Relaxed structures: PbI2

In PbI2, every I atom was replaced by Cl or Br. Each began in the structure of PbI2, and the atoms and the lattice relaxed within its symmetry.

PbI2 (P63mc), relaxed in rVV10:
{"group": "P6_3mc", "cell": {"a": 4.606, "c": 13.984}, "sites": [["I", "2a", 0, 0, 0.3627], ["I", "2b", "1/3", "2/3", 0.6373], ["Pb", "2b", "1/3", "2/3", 0]]}

PbCl2 (P63mc), relaxed in rVV10:
{"group": "P6_3mc", "cell": {"a": 4.792, "c": 8.717}, "sites": [["Cl", "2a", 0, 0, 0.3727], ["Cl", "2b", "1/3", "2/3", 0.6402], ["Pb", "2b", "1/3", "2/3", 0.987]]}

PbBr2 (P63mc), relaxed in rVV10:
{"group": "P6_3mc", "cell": {"a": 4.461, "c": 12.365}, "sites": [["Br", "2a", 0, 0, 0.3629], ["Br", "2b", "1/3", "2/3", 0.6372], ["Pb", "2b", "1/3", "2/3", 0.9998]]}
